Trigonal Zn3LaAl8 from first principles

Zn3LaAl8 was derived from Mg3LaAl8 (P3m1) by replacing Mg by Zn.

Method
Our DFT code relaxed the cell in r2SCAN, with our DFT code's soft PAW datasets, plane waves to 500 eV, Gaussian smearing of 0.1 eV. That geometry also served for the hybrid HISS (our DFT code). A copy was also relaxed with PBEsol (our DFT code) and the machine-learned potential MACE-MPA-0.

Computing times, on virtual CPUs of a shared AMD EPYC server
Method | k-points | One run
r2SCAN (our DFT code) | 7×7×4 | 60 s on 1 CPU
PBEsol (our DFT code) | 7×7×4 | 33 s on 1 CPU
r2SCAN-L (VASP) | 7×7×4 | not given
r2SCAN+SOC (our DFT code) | 7×7×4 | 1.8 min on 1 CPU
HSE06 (our DFT code) | 7×7×4 | 63 s on 6 CPUs
HISS (our DFT code) | 7×7×4 | 70 s on 6 CPUs
MACE-MPA-0 | n/a | under 1 s on 1 CPU
One run is the wall time to compute the 12-atom cell from scratch, at fixed geometry with those k-points, plus any analysis of its bands, orbitals and charges, which differs between methods.

A machine-learned potential finds that this structure, once disturbed, distorts and gains at least 52 meV per atom. HISS tends to make a metal's bands too wide and its moments too large, so a GGA is often nearer to measurement. HISS is a doubly range-separated hybrid on PBE, with exact exchange only at middle range. The density of states is a broadened average over interpolated bands, and can be 20% or more from the value at the Fermi level itself.

Structure
The crystal is trigonal (P3m1). Its primitive cell in POSCAR format:
Zn3LaAl8
1.0
5.467 0 0
-2.7335 4.7345 0
0 0 8.7009
Zn Al La
3 8 1
Direct
0 0 0.3903
0.3333 0.6667 0.4822
0.3333 0.6667 0.7844
0.6667 0.3333 0.449
0.6667 0.3333 0.9467
0.4962 0.5038 0.207
0.4962 0.9923 0.207
0.0077 0.5038 0.207
0.8378 0.1622 0.6837
0.8378 0.6757 0.6837
0.3243 0.1622 0.6837
0 0 0.0051

Properties
Method | Formation energy (eV/atom) | Volume per atom (Å³) | Density of states within 0.4 eV of E_F (states/eV per atom) | Highest phonon at Γ (cm⁻¹)
r2SCAN | 0.042 | 18.77 | 0.43 | n/a
PBEsol | 0.034 | 18.51 | 0.45 | 444
MACE-MPA-0 | −0.003 | 19.08 | n/a | 407
HISS | n/a | n/a | 0.37 | n/a

It has no band gap in r2SCAN. It has none in HSE06 or HISS either.

Stability
At 0 K, PBEsol finds it unstable, with imaginary vibration at the zone centre (down to 85i cm⁻¹). In r2SCAN it is unstable against its elements.